Relaxed structures from a DFT study of Pb on Ti's site in TiO2 (P42/mnm)

They can include metastable forms and reference structures, such as a clean host or a free molecule. Learned potentials proposed many of the starting structures, and made any amorphous part.

A periodic cell (O52PbTi25), relaxed in r2SCAN:
78
Lattice="9.1927 0 -2.9531 0 4.5963 -8.8593 4.5963 9.1927 0" pbc="T T T"
Ti 6.898 6.894 -10.34
O 10.096 8.29 -10.323
O 8.293 10.073 -10.334
Ti 11.451 11.459 -10.306
O 10.08 12.882 -10.318
O 8.237 5.548 -10.171
Pb 0.003 4.595 -8.859
Ti 4.608 4.643 -8.861
O 10.604 6.004 -8.86
O 1.494 6.073 -8.859
O 3.227 7.826 -8.86
Ti 4.602 9.199 -8.898
O 5.988 10.623 -8.858
O 7.775 12.409 -8.862
O 12.374 12.386 -8.862
O 5.96 6.021 -8.838
O 7.777 7.816 -8.841
Ti 9.173 9.168 -8.837
O 10.572 10.581 -8.843
Ti 9.211 4.606 -8.739
O 5.488 3.704 -7.396
O 3.701 5.503 -7.369
O 8.29 5.508 -7.353
Ti 2.344 6.933 -7.354
Ti 6.897 6.905 -7.369
O 5.505 8.309 -7.393
O 10.091 8.287 -7.377
O 3.696 10.097 -7.382
O 8.293 10.082 -7.378
O 12.889 10.106 -7.416
Ti 6.927 11.511 -7.386
Ti 11.481 11.522 -7.392
O 0.953 3.64 -7.218
Ti 4.627 9.229 -5.967
O 3.236 3.18 -5.889
O 7.768 3.222 -5.924
Ti 4.592 4.582 -5.907
O 5.999 5.994 -5.909
O 10.58 5.98 -5.923
O 3.214 7.808 -5.889
O 7.795 7.795 -5.903
Ti 9.207 9.207 -5.905
O 6.026 10.566 -5.887
O 10.558 10.608 -5.922
Ti 9.169 4.559 -5.845
O 12.841 10.149 -4.592
Ti 11.448 6.852 -4.455
O 5.503 8.28 -4.458
Ti 2.316 2.268 -4.421
Ti 6.868 2.276 -4.426
O 0.905 3.683 -4.395
O 5.5 3.706 -4.433
O 10.098 3.691 -4.429
O 3.702 5.501 -4.436
O 8.289 5.48 -4.419
Ti 2.303 6.896 -4.428
Ti 6.899 6.884 -4.444
O 10.093 8.285 -4.443
O 8.306 10.084 -4.416
Ti 4.586 9.186 -3.072
O 1.419 1.402 -2.95
O 3.221 3.207 -2.968
O 7.804 3.165 -2.953
Ti 4.619 4.621 -2.974
O 6.016 5.972 -2.97
O 10.565 5.963 -2.952
O 12.299 7.715 -2.953
O 3.189 7.785 -2.952
O 7.833 7.767 -2.973
Ti 9.184 9.144 -2.95
O 6.018 1.38 -2.95
Ti 9.19 4.587 -2.913
O 5.555 8.24 -1.641
O 3.713 0.906 -1.493
Ti 2.342 2.329 -1.504
O 5.5 3.715 -1.478
O 3.696 5.499 -1.489
Ti 6.893 6.892 -1.472

A periodic cell (O52PbTi25, charge +2), relaxed in r2SCAN:
78
Lattice="9.1927 0 -2.9531 0 4.5963 -8.8593 4.5963 9.1927 0" pbc="T T T"
Ti 6.825 7.01 -10.294
O 10.079 8.183 -10.33
O 8.302 10.05 -10.324
Ti 11.435 11.407 -10.255
O 10.108 12.866 -10.315
O 8.251 5.681 -10.02
Ti 4.613 4.672 -8.888
O 3.106 7.679 -8.867
Ti 4.577 9.225 -8.873
O 5.942 10.65 -8.898
O 7.835 12.377 -8.86
O 12.385 12.374 -8.879
O 5.952 6.035 -8.82
O 10.658 6.007 -8.829
O 7.733 7.851 -8.809
Ti 9.166 9.135 -8.787
O 10.567 10.556 -8.821
Ti 9.288 4.597 -8.721
O 5.503 3.741 -7.396
O 3.662 5.502 -7.392
O 5.47 8.289 -7.4
O 10.092 8.279 -7.356
O 3.658 10.032 -7.38
O 8.276 10.074 -7.39
O 12.888 10.125 -7.416
Ti 6.854 11.595 -7.426
Ti 11.463 11.56 -7.395
O 0.899 3.72 -7.299
O 8.291 5.497 -7.329
Ti 6.893 6.858 -7.338
Ti 11.467 6.889 -7.266
Ti 2.458 7.024 -7.179
Ti 4.715 9.25 -5.961
O 3.224 3.208 -5.949
O 7.75 3.22 -5.912
Ti 4.565 4.59 -5.929
O 5.983 6.004 -5.885
O 10.567 5.962 -5.901
O 7.784 7.797 -5.883
Ti 9.164 9.257 -5.905
O 6.018 10.602 -5.939
O 10.533 10.639 -5.93
Ti 9.11 4.547 -5.835
O 3.24 7.836 -5.814
O 12.808 10.182 -4.637
Ti 2.338 2.278 -4.451
O 5.517 8.31 -4.451
O 10.12 8.282 -4.467
Ti 6.764 2.334 -4.431
O 10.071 3.596 -4.405
O 0.918 3.7 -4.379
O 5.475 3.739 -4.405
O 8.27 5.448 -4.395
O 3.687 5.507 -4.431
Ti 11.372 6.82 -4.394
Ti 6.913 6.921 -4.432
O 8.33 10.097 -4.415
O 1.415 1.431 -3.075
Ti 4.532 9.238 -3.097
O 3.218 3.198 -2.993
Ti 4.594 4.733 -2.964
O 7.871 7.749 -2.972
Ti 9.254 9.131 -2.953
Pb 8.816 0.137 -2.866
O 6.105 1.328 -2.94
O 7.774 3.168 -2.94
Ti 9.216 4.485 -2.927
O 10.536 5.931 -2.93
O 5.932 6.106 -2.883
O 12.327 7.612 -2.946
O 3.259 7.751 -2.894
O 3.83 0.943 -1.557
Ti 2.383 2.32 -1.603
O 5.454 3.723 -1.481
O 3.62 5.428 -1.462
Ti 7.053 6.832 -1.461
O 5.799 8.645 -1.496
O 1.568 0.654 -0.664

A periodic cell (O52PbTi25, charge -2), relaxed in r2SCAN:
78
Lattice="9.1927 0 -2.9531 0 4.5963 -8.8593 4.5963 9.1927 0" pbc="T T T"
Ti 6.888 6.886 -10.32
O 10.087 8.277 -10.3
O 8.269 10.063 -10.324
Ti 11.441 11.44 -10.322
O 10.069 12.879 -10.289
O 8.194 5.598 -9.987
Pb 0.005 4.595 -8.857
Ti 4.606 4.664 -8.851
O 3.27 7.884 -8.852
Ti 4.629 9.212 -8.865
O 7.747 12.449 -8.852
O 12.354 12.385 -8.86
Ti 9.214 4.611 -8.766
O 10.617 6.02 -8.84
O 1.599 6.14 -8.847
O 5.917 6.053 -8.813
O 7.759 7.848 -8.814
Ti 9.178 9.173 -8.839
O 10.547 10.573 -8.831
O 5.969 10.689 -8.85
O 12.89 10.127 -7.463
O 5.482 3.716 -7.406
Ti 2.336 6.95 -7.353
Ti 6.93 6.908 -7.351
O 5.522 8.336 -7.398
O 10.088 8.292 -7.366
O 3.705 10.12 -7.38
O 8.28 10.085 -7.374
Ti 6.929 11.515 -7.35
Ti 11.501 11.521 -7.398
O 3.7 5.508 -7.34
O 8.28 5.52 -7.298
O 1.008 3.609 -7.029
O 3.288 3.164 -5.858
O 7.739 3.254 -5.941
Ti 4.596 4.57 -5.906
Ti 9.178 4.574 -5.868
O 6 5.998 -5.902
O 10.573 5.973 -5.927
O 3.229 7.829 -5.872
O 7.8 7.801 -5.896
Ti 4.627 9.229 -5.935
Ti 9.206 9.228 -5.892
O 6.061 10.549 -5.856
O 10.514 10.634 -5.94
O 12.798 10.197 -4.769
O 5.519 8.278 -4.503
O 10.098 8.288 -4.458
Ti 2.306 2.285 -4.387
Ti 6.869 2.277 -4.438
O 5.519 3.712 -4.423
O 10.09 3.677 -4.417
O 3.712 5.509 -4.432
O 8.279 5.461 -4.401
Ti 11.449 6.833 -4.43
Ti 2.313 6.914 -4.423
Ti 6.87 6.891 -4.439
O 8.32 10.085 -4.391
O 0.91 3.671 -4.336
O 3.251 3.227 -2.963
Ti 4.621 4.63 -2.966
O 6.039 5.952 -2.983
O 7.885 7.744 -2.988
O 3.181 7.778 -2.952
Ti 4.591 9.194 -3.033
O 6.059 1.345 -2.942
O 1.443 1.41 -2.942
O 7.823 3.115 -2.947
Ti 9.16 4.58 -2.93
O 10.521 5.907 -2.947
O 12.19 7.654 -2.946
Ti 9.192 9.132 -2.945
O 5.612 8.207 -1.817
O 3.727 0.919 -1.506
Ti 2.357 2.356 -1.467
O 5.526 3.739 -1.472
O 3.709 5.518 -1.497
Ti 6.908 6.917 -1.464

A periodic cell (O52PbTi25, charge -1, atomic moments summing to 0.9 μB), relaxed in r2SCAN:
78
Lattice="9.1927 0 -2.9531 0 4.5963 -8.8593 4.5963 9.1927 0" pbc="T T T"
Ti 6.897 6.886 -10.333
O 10.093 8.282 -10.319
O 8.281 10.064 -10.333
Ti 11.449 11.451 -10.32
O 10.077 12.879 -10.311
O 8.22 5.562 -10.107
Ti 4.603 4.647 -8.86
O 10.609 6.009 -8.858
O 1.529 6.098 -8.859
O 3.252 7.849 -8.857
Ti 4.612 9.204 -8.891
O 5.98 10.65 -8.856
O 7.758 12.426 -8.861
O 12.365 12.383 -8.864
Pb 4.599 13.787 -8.859
Ti 9.212 4.607 -8.76
O 5.94 6.03 -8.831
O 7.771 7.826 -8.834
Ti 9.175 9.17 -8.839
O 10.561 10.573 -8.843
O 5.484 3.704 -7.405
O 3.697 5.501 -7.362
Ti 2.346 6.942 -7.366
Ti 6.907 6.902 -7.368
O 5.512 8.318 -7.398
O 10.088 8.286 -7.375
O 3.699 10.105 -7.384
O 8.287 10.08 -7.38
O 12.891 10.11 -7.436
Ti 6.924 11.514 -7.372
Ti 11.487 11.514 -7.401
O 8.285 5.509 -7.336
O 0.971 3.624 -7.15
Ti 4.629 9.224 -5.957
O 3.257 3.174 -5.878
O 7.755 3.231 -5.935
Ti 4.597 4.574 -5.909
Ti 9.166 4.565 -5.855
O 5.998 5.995 -5.909
O 10.575 5.975 -5.927
O 3.218 7.814 -5.886
O 7.796 7.794 -5.902
Ti 9.201 9.214 -5.902
O 6.039 10.557 -5.876
O 10.538 10.614 -5.933
O 12.823 10.163 -4.659
O 5.508 8.28 -4.476
Ti 2.309 2.276 -4.411
Ti 6.872 2.273 -4.439
O 0.903 3.678 -4.376
O 5.507 3.708 -4.431
O 10.094 3.684 -4.428
O 3.705 5.502 -4.438
O 8.281 5.47 -4.414
Ti 11.447 6.844 -4.444
Ti 2.303 6.895 -4.428
Ti 6.888 6.887 -4.444
O 10.097 8.287 -4.449
O 8.309 10.084 -4.407
Ti 4.583 9.183 -3.051
O 6.035 1.363 -2.95
O 7.813 3.139 -2.955
O 3.232 3.215 -2.968
Ti 4.619 4.618 -2.972
O 10.541 5.939 -2.955
O 6.023 5.962 -2.978
O 12.263 7.69 -2.952
O 3.184 7.78 -2.955
O 7.853 7.758 -2.981
Ti 9.189 9.141 -2.951
O 1.427 1.405 -2.947
Ti 9.18 4.582 -2.92
O 5.573 8.225 -1.706
O 3.716 0.909 -1.5
Ti 2.344 2.338 -1.49
O 5.512 3.725 -1.479
O 3.7 5.507 -1.493
Ti 6.896 6.9 -1.48

A periodic cell (O52PbTi25, charge +1, atomic moments summing to 0.9 μB), relaxed in r2SCAN:
78
Lattice="9.1927 0 -2.9531 0 4.5963 -8.8593 4.5963 9.1927 0" pbc="T T T"
Ti 6.822 7 -10.286
O 10.072 8.177 -10.322
O 8.291 10.045 -10.328
Ti 11.452 11.412 -10.272
O 10.116 12.868 -10.312
O 8.182 5.677 -9.885
Ti 4.611 4.675 -8.888
O 3.1 7.663 -8.864
Ti 4.593 9.224 -8.864
O 5.937 10.65 -8.895
O 7.833 12.377 -8.868
O 12.387 12.363 -8.877
O 10.653 6.009 -8.821
O 5.918 6.056 -8.794
O 7.712 7.88 -8.798
Ti 9.163 9.146 -8.79
O 10.557 10.554 -8.83
Ti 9.28 4.6 -8.741
O 5.5 3.747 -7.41
O 3.645 5.489 -7.387
O 5.466 8.291 -7.4
O 10.091 8.277 -7.355
O 3.652 10.021 -7.383
O 8.277 10.075 -7.387
O 12.884 10.121 -7.441
Ti 11.462 11.548 -7.408
Ti 6.849 11.608 -7.417
O 8.291 5.511 -7.291
Ti 6.908 6.858 -7.335
Ti 11.454 6.884 -7.25
O 0.93 3.714 -7.242
Ti 2.451 7.023 -7.172
O 3.248 3.196 -5.941
O 7.725 3.25 -5.936
Ti 4.573 4.589 -5.93
O 5.978 6.006 -5.884
O 10.566 5.956 -5.889
O 7.785 7.8 -5.875
Ti 4.717 9.249 -5.947
Ti 9.161 9.264 -5.902
O 6.028 10.594 -5.938
O 10.506 10.659 -5.942
Ti 9.117 4.544 -5.847
O 3.239 7.827 -5.809
O 12.785 10.234 -4.765
O 5.523 8.302 -4.469
O 10.138 8.288 -4.473
Ti 2.331 2.295 -4.446
Ti 6.777 2.34 -4.447
O 10.066 3.578 -4.398
O 0.915 3.696 -4.359
O 5.479 3.747 -4.402
O 8.261 5.436 -4.382
O 3.681 5.5 -4.431
Ti 11.397 6.826 -4.374
Ti 6.911 6.914 -4.43
O 8.335 10.093 -4.408
O 1.419 1.424 -3.092
Ti 4.533 9.237 -3.089
O 6.138 1.311 -2.95
O 3.221 3.193 -2.992
Ti 4.584 4.724 -2.963
O 7.884 7.739 -2.976
Ti 9.266 9.129 -2.958
Pb 8.787 0.234 -2.868
O 7.785 3.14 -2.929
Ti 9.217 4.485 -2.937
O 10.52 5.924 -2.93
O 5.924 6.108 -2.883
O 12.333 7.592 -2.939
O 3.268 7.742 -2.897
O 3.877 0.965 -1.579
Ti 2.384 2.297 -1.596
O 5.45 3.72 -1.48
O 3.618 5.419 -1.46
Ti 7.045 6.837 -1.465
O 5.822 8.643 -1.537
O 1.634 0.623 -0.734

A periodic cell (O52PbTi25, charge +2), relaxed in r2SCAN:
78
Lattice="9.1927 0 -2.9531 0 4.5963 -8.8593 4.5963 9.1927 0" pbc="T T T"
Ti 11.347 11.427 -10.427
Ti 6.668 6.941 -10.256
O 10.14 8.327 -10.307
O 8.274 10.038 -10.316
O 9.999 12.842 -10.343
O 7.968 5.076 -10.028
O 7.731 3.801 -9.333
Ti 4.536 4.56 -8.857
O 10.579 6.063 -8.88
O 7.811 7.71 -8.874
O 3.216 7.818 -8.864
O 7.767 12.372 -8.856
O 5.897 6.008 -8.792
O 1.424 6.082 -8.816
Ti 9.159 9.116 -8.849
Ti 4.548 9.27 -8.84
O 5.953 10.631 -8.845
O 10.639 10.649 -8.839
Pb 4.639 13.687 -8.847
Ti 9.443 4.621 -8.656
O 5.495 3.669 -7.39
O 3.675 5.46 -7.353
Ti 6.891 6.824 -7.354
Ti 2.423 6.935 -7.382
O 5.495 8.32 -7.402
O 10.094 8.292 -7.374
O 3.679 10.14 -7.354
O 8.298 10.054 -7.389
O 12.886 10.164 -7.424
Ti 6.951 11.449 -7.363
O 8.302 5.482 -7.331
O 1.032 3.661 -7.188
Ti 11.322 11.349 -7.206
O 10.558 5.962 -5.953
Ti 4.646 9.21 -5.953
O 3.248 3.139 -5.863
O 7.721 3.179 -5.904
Ti 4.624 4.533 -5.901
O 5.975 5.968 -5.908
O 3.226 7.804 -5.884
O 7.765 7.755 -5.893
Ti 9.117 9.077 -5.885
O 6.03 10.551 -5.885
Ti 9.076 4.556 -5.81
O 10.517 10.552 -5.837
Ti 11.418 6.848 -4.515
O 12.832 10.116 -4.541
Ti 2.345 2.233 -4.413
O 5.507 3.693 -4.395
O 10.067 3.677 -4.413
O 8.231 5.424 -4.381
O 3.679 5.477 -4.445
Ti 2.317 6.929 -4.423
Ti 6.828 6.855 -4.391
O 5.475 8.275 -4.448
O 10.054 8.26 -4.433
O 8.267 10.039 -4.417
Ti 6.908 2.283 -4.311
O 0.88 3.603 -4.345
Ti 4.578 9.231 -3.055
Ti 4.521 4.617 -2.99
O 10.521 5.959 -2.978
O 7.796 7.732 -2.979
O 12.287 7.673 -3.014
O 3.17 7.792 -2.961
O 1.404 1.379 -2.929
O 5.966 1.368 -2.923
O 3.206 3.176 -2.945
Ti 9.172 4.514 -2.887
O 5.98 5.95 -2.95
Ti 9.132 9.146 -2.936
O 7.845 3.039 -2.834
O 5.555 8.224 -1.667
O 3.67 0.881 -1.464
Ti 2.278 2.307 -1.486
O 5.472 3.715 -1.455
O 3.663 5.48 -1.491
Ti 6.882 6.852 -1.477

A periodic cell (O52PbTi25, charge +1, atomic moments summing to 0.9 μB), relaxed in r2SCAN:
78
Lattice="9.1927 0 -2.9531 0 4.5963 -8.8593 4.5963 9.1927 0" pbc="T T T"
Pb 9.001 4.715 -11.705
Ti 11.307 11.326 -10.429
Ti 6.623 6.994 -10.281
O 10.129 8.314 -10.327
O 8.242 10.027 -10.32
O 10.033 12.824 -10.317
O 7.81 4.689 -9.654
O 12.388 12.53 -9.059
Ti 4.529 4.596 -8.872
O 10.569 6.053 -8.896
O 7.831 7.657 -8.916
O 3.255 7.831 -8.88
Ti 9.138 9.159 -8.856
O 5.953 10.649 -8.855
O 7.77 12.389 -8.869
O 1.528 6.069 -8.84
O 5.865 6.067 -8.801
Ti 4.582 9.267 -8.787
O 10.57 10.575 -8.828
Ti 9.493 4.58 -8.665
O 12.9 10.173 -7.451
O 5.499 3.711 -7.427
Ti 6.959 6.804 -7.374
Ti 2.401 6.974 -7.412
Ti 11.494 6.964 -7.387
O 5.522 8.347 -7.409
O 10.074 8.275 -7.374
O 8.259 10.029 -7.403
O 3.653 10.082 -7.358
Ti 6.915 11.502 -7.381
O 3.681 5.475 -7.349
O 8.325 5.482 -7.304
Ti 11.403 11.434 -7.306
O 1.036 3.664 -7.189
O 3.279 3.139 -5.875
O 7.716 3.227 -5.918
Ti 4.621 4.562 -5.936
O 5.992 5.979 -5.914
O 10.565 5.959 -5.939
O 3.225 7.807 -5.881
O 7.779 7.773 -5.898
Ti 9.139 9.127 -5.904
Ti 4.66 9.208 -5.9
O 6.042 10.56 -5.88
O 10.505 10.622 -5.936
Ti 9.151 4.572 -5.804
O 12.774 10.162 -4.69
O 3.665 5.488 -4.473
Ti 11.463 6.854 -4.492
O 5.488 8.275 -4.456
O 10.085 8.278 -4.458
Ti 2.381 2.227 -4.422
Ti 6.846 2.333 -4.402
O 10.064 3.646 -4.405
O 5.503 3.713 -4.395
O 8.228 5.426 -4.381
Ti 6.85 6.861 -4.414
O 8.314 10.056 -4.406
O 0.921 3.605 -4.304
O 3.226 3.196 -2.955
Ti 4.477 4.672 -2.999
O 10.487 5.92 -3.014
O 5.957 5.998 -2.959
O 12.26 7.62 -2.964
O 3.182 7.777 -2.975
O 7.799 7.754 -2.97
Ti 4.61 9.236 -2.996
O 6.04 1.322 -2.918
O 1.445 1.362 -2.942
O 7.829 3.029 -2.879
Ti 9.111 4.505 -2.891
Ti 9.195 9.113 -2.943
O 5.488 8.279 -1.576
O 3.717 0.895 -1.505
Ti 2.301 2.304 -1.486
O 5.485 3.758 -1.49
O 3.667 5.492 -1.492
Ti 6.802 6.948 -1.488

A periodic cell (O128PbTi63), relaxed in r2SCAN:
192
Lattice="-9.1927 -9.1927 0 9.1927 -9.1927 0 0 -9.1927 11.8124" pbc="T T T"
O -1.383 -15.21 0
Ti 0.005 -13.792 0.001
O -3.2 -12.391 0
O 1.401 -12.393 0.001
O 7.712 -10.671 -0.001
O -6.018 -10.573 0.001
O -1.399 -10.59 0
O 3.2 -10.594 0
Ti -0.001 -9.192 0
Ti 4.594 -9.201 0.001
O -3.201 -7.789 0
O 1.397 -7.793 0
O -7.713 -7.713 0.001
O -5.974 -5.973 0
O 3.199 -5.993 0
Ti -4.597 -4.595 0
Ti 4.596 -4.596 0
O -3.22 -3.218 0
O 1.381 -3.174 0
Pb -0.001 0.001 0
Ti -2.304 -16.078 1.485
Ti 2.336 -16.051 1.502
O -3.703 -14.683 1.478
O 0.907 -14.681 1.486
O -5.49 -12.894 1.479
O -0.903 -12.892 1.471
O 3.696 -12.888 1.484
Ti -6.88 -11.496 1.488
Ti -2.298 -11.49 1.473
Ti 2.303 -11.495 1.48
Ti 6.865 -11.521 1.507
O -3.7 -10.094 1.47
O 0.902 -10.093 1.469
O 5.487 -10.099 1.485
O -5.488 -8.285 1.486
O -0.902 -8.29 1.469
O 3.699 -8.29 1.47
Ti -2.301 -6.885 1.477
Ti 2.297 -6.893 1.472
O -3.696 -5.495 1.483
O 0.902 -5.492 1.469
O -0.907 -3.704 1.485
O -0.953 -17.432 1.647
O -8.239 -10.145 1.646
O -1.399 -10.59 2.946
Ti 0.001 -9.191 2.925
O 1.398 -7.792 2.945
O -3.228 -16.966 2.975
O 1.409 -16.977 2.96
O -1.419 -15.157 2.975
O 3.208 -15.177 2.976
Ti -4.595 -13.79 2.952
Ti -0.007 -13.789 2.956
Ti 4.597 -13.786 2.956
O -7.774 -12.419 2.977
O -3.2 -12.391 2.951
O 1.397 -12.388 2.952
O 5.985 -12.399 2.977
O -5.966 -10.61 2.976
O 3.196 -10.589 2.953
O 7.785 -10.6 2.96
Ti -4.594 -9.197 2.955
Ti 4.598 -9.184 2.957
O -3.197 -7.794 2.95
O -1.397 -5.995 2.951
O 3.199 -5.993 2.951
Ti 0.01 -4.592 2.955
Ti 0.01 -18.379 3.064
O 3.693 -17.489 4.43
Ti -2.314 -16.071 4.435
Ti 2.293 -16.093 4.447
O -3.701 -14.684 4.438
O 0.896 -14.691 4.43
O 5.496 -14.688 4.43
O -5.492 -12.893 4.437
O -0.897 -12.879 4.433
O 3.695 -12.888 4.431
O 8.297 -12.885 4.431
Ti -6.878 -11.508 4.44
Ti -2.302 -11.493 4.421
Ti 2.303 -11.496 4.428
Ti 6.907 -11.479 4.444
O -3.688 -10.088 4.433
O 0.899 -10.092 4.409
O 5.499 -10.088 4.431
O -0.9 -8.292 4.409
O 3.686 -8.296 4.433
Ti -2.304 -6.888 4.424
Ti 2.301 -6.889 4.422
O 0.895 -5.505 4.433
O 0.906 -19.289 4.477
O -0.904 -17.479 4.475
O -1.397 -19.781 5.917
O -3.205 -16.982 5.912
O 1.397 -16.987 5.916
O 5.987 -16.982 5.897
O -5.996 -15.187 5.902
O -1.403 -15.18 5.914
O 3.198 -15.187 5.911
O 7.789 -15.18 5.898
Ti -4.599 -13.789 5.912
Ti -0.001 -13.788 5.906
Ti 4.598 -13.786 5.901
O -7.79 -12.396 5.914
O -3.199 -12.389 5.901
O 1.401 -12.396 5.899
O 5.995 -12.39 5.91
O -5.988 -10.595 5.915
O -1.398 -10.589 5.896
O 3.203 -10.594 5.9
Ti -4.597 -9.192 5.906
Ti 0.001 -9.193 5.851
Ti 4.596 -9.192 5.906
O 1.396 -7.795 5.895
Ti -0.001 -4.596 5.906
Ti -0.003 -18.383 5.961
O 0.903 -10.097 7.337
O -0.907 -8.288 7.335
O -0.896 -22.071 7.379
Ti -2.302 -20.687 7.39
Ti 2.303 -20.688 7.388
O -3.687 -19.28 7.379
O 0.899 -19.284 7.403
O -5.5 -17.488 7.382
O -0.901 -17.484 7.404
O 3.686 -17.489 7.379
Ti -6.908 -16.097 7.368
Ti -2.305 -16.081 7.384
Ti 2.3 -16.084 7.391
Ti 6.877 -16.068 7.372
O -8.298 -14.691 7.382
O -3.697 -14.689 7.382
O 0.895 -14.697 7.379
O 5.49 -14.684 7.375
O -5.498 -12.888 7.382
O -0.897 -12.885 7.382
O 3.7 -12.893 7.375
Ti -2.293 -11.482 7.366
Ti 2.313 -11.505 7.377
O -3.695 -10.087 7.382
Ti -0.01 -9.196 8.748
O 5.965 -16.966 8.836
O -5.987 -15.177 8.835
O 7.773 -15.158 8.835
O -3.21 -12.4 8.836
O 1.418 -12.419 8.838
O 3.226 -10.61 8.837
Ti -0.011 -22.984 8.857
O -3.2 -21.583 8.861
O 1.396 -21.581 8.861
O -1.4 -19.784 8.867
O 3.195 -19.782 8.862
Ti -4.599 -18.393 8.856
Ti -0.002 -18.385 8.887
Ti 4.593 -18.379 8.857
O -7.787 -16.976 8.853
O -3.197 -16.987 8.859
O 1.398 -16.986 8.867
O -1.398 -15.188 8.86
O 3.199 -15.185 8.861
Ti -4.599 -13.79 8.856
Ti 0.006 -13.788 8.856
Ti 4.593 -13.786 8.861
O -1.411 -10.599 8.852
O 8.238 -17.431 10.166
O 0.952 -10.144 10.165
O 0.905 -23.872 10.327
O -0.903 -22.084 10.343
O 3.695 -22.081 10.329
Ti -2.299 -20.683 10.34
Ti 2.3 -20.691 10.335
O -3.7 -19.286 10.342
O 0.901 -19.287 10.344
O 5.486 -19.291 10.327
O -5.488 -17.477 10.327
O -0.903 -17.483 10.344
O 3.699 -17.482 10.342
Ti -6.866 -16.055 10.305
Ti -2.304 -16.081 10.332
Ti 2.297 -16.086 10.339
Ti 6.88 -16.081 10.324
O -3.697 -14.688 10.329
O 0.901 -14.684 10.342
O 5.489 -14.682 10.334
O -0.908 -12.896 10.326
O 3.701 -12.894 10.335
Ti -2.337 -11.525 10.31
Ti 2.302 -11.499 10.328
Ti -4.595 -18.375 11.811
O 6.017 -17.003 11.811
O -1.402 -15.183 11.811
Ti -0.007 -13.784 11.811
